Crystal record: CsK3Ta3BiO12 (R-3m)

CsK3Ta3BiO12 was derived from K4Ta3BiO12 (Im-3m) by replacing 25% of the K by Cs in an ordered pattern.

r2SCAN: meta-GGA DFT (VASP), gave the structure
HSE06: hybrid DFT (VASP), at the r2SCAN geometry
PBEsol: plane-wave DFT (VASP), relaxed for itself
MACE-MPA-0: machine-learned potential, relaxed for itself

Computing times, on virtual CPUs of a shared Intel Xeon server
Method | k-points | One run
r2SCAN (VASP) | 5×5×5 | 4.1 min on 4 CPUs
PBEsol (VASP) | 5×5×5 | 4.5 min on 2 CPUs
HSE06 (VASP) | 3×3×3 | 17 min on 16 CPUs
MACE-MPA-0 | n/a | under 1 s on 1 CPU
One run is the wall time to compute the 20-atom cell from scratch, at fixed geometry with those k-points, plus any analysis of its bands, orbitals and charges, which differs between methods.

A machine-learned potential finds that this structure, once disturbed, distorts and gains at least 5 meV per atom. Spin-orbit coupling is left out of the properties listed below, though the crystal holds Bi.

data_CsK3Ta3BiO12
_symmetry_space_group_name_H-M 'R-3m'
_symmetry_Int_Tables_number 166
_cell_length_a 11.524
_cell_length_b 11.524
_cell_length_c 7.012
_cell_angle_alpha 90
_cell_angle_beta 90
_cell_angle_gamma 120
loop_
_atom_site_label
_atom_site_fract_x
_atom_site_fract_y
_atom_site_fract_z
O1 0 0.2521 0.5
O2 0.0875 0.175 0.1653
Cs1 0 0 0.5
K1 0 0.5 0.5
Ta1 0 0.5 0
Bi1 0 0 0

Ta has 6 O at 1.97 to 2.03 Å; Bi has 6 O at 2.10 Å.

Property | Method and value
Band gap (eV) | r2SCAN gives 0.84, HSE06 gives 1.85, PBEsol gives 0.45
Formation energy (eV/atom) | r2SCAN gives −2.451, PBEsol gives −2.306, MACE-MPA-0 gives −2.352
Volume per atom (Å³) | r2SCAN gives 13.44, PBEsol gives 13.37, MACE-MPA-0 gives 13.97
Bulk modulus (GPa) | MACE-MPA-0 gives 137
Harmonic-mean electron mass (m_e) | r2SCAN gives 0.266

In r2SCAN the gap is nearly direct; the valence edge is mainly O p; the conduction edge is mainly O p, Bi s and Ta d.

At 0 K, MACE-MPA-0 finds it unstable, with imaginary vibration at the zone centre (down to 139i cm⁻¹).